Computed properties of Li2USe3 (C2/m)

Li2USe3 was built from Li2US3 (C2/m) by replacing S by Se.

How was it computed?
PBEsol: plane-wave DFT (our DFT code), gave the structure
SevenNet-0: machine-learned potential, relaxed for itself

Computing times, on virtual CPUs of a shared AMD EPYC server
Method | k-points | One run
PBEsol (our DFT code) | 5×5×4 | 3.6 min on 1 CPU
r2SCAN (VASP) | 5×5×4 | not given
HSE12 (our DFT code) | 3×3×2 | 3.3 min on 8 CPUs
HSE06 (our DFT code) | 5×5×4 | 7.7 min on 16 CPUs
SevenNet-0 | n/a | under 1 s on 1 CPU
One run is the wall time to compute the 12-atom cell from scratch, at fixed geometry with those k-points, plus any analysis of its bands, orbitals and charges, which differs between methods.

In compounds of U, Np and Pu the orbital moment opposes the spin and is usually the larger, so a spin moment doesn't compare with a measured moment. Spin-orbit coupling is left out of the properties listed below, though it is strong in a 5f shell. PBEsol: Without a Hubbard U, the 5f levels lie too near the Fermi level, and PBEsol's volumes for magnetic 5f compounds are typically 4 to 5% below the measured ones. Bulk Li2USe3 was computed with parallel spins. At its relaxed geometry under PBEsol, the lower of two antiparallel starts ends within 15 meV per magnetic atom, so the true order is left open.

Where are the atoms?
data_Li2USe3
_symmetry_space_group_name_H-M 'C2/m'
_symmetry_Int_Tables_number 12
_cell_length_a 6.859
_cell_length_b 11.871
_cell_length_c 6.729
_cell_angle_alpha 90
_cell_angle_beta 109.87
_cell_angle_gamma 90
loop_
_atom_site_label
_atom_site_fract_x
_atom_site_fract_y
_atom_site_fract_z
Li1 0 0 0
Li2 0 0.5 0.5
Li3 0 0.1677 0.5
Se1 0.251 0 0.7452
Se2 0.2515 0.1677 0.2519
U1 0 0.3336 0

What is known of its stability?
At 0 K, PBEsol finds no imaginary vibration at the zone centre.

What does the calculation predict?
Property | PBEsol | SevenNet-0
Formation energy (eV/atom) | −1.162 | −1.242
Spin moment per atom (μB) | 0.33 | n/a
Volume per atom (Å³) | 21.47 | 22.77
Bulk modulus (GPa) | 38 | 37
Shear modulus (GPa) | 22 | 14
Debye temperature from elasticity (K) | 222 | 181

It has no band gap in PBEsol. It has none in HSE06 either.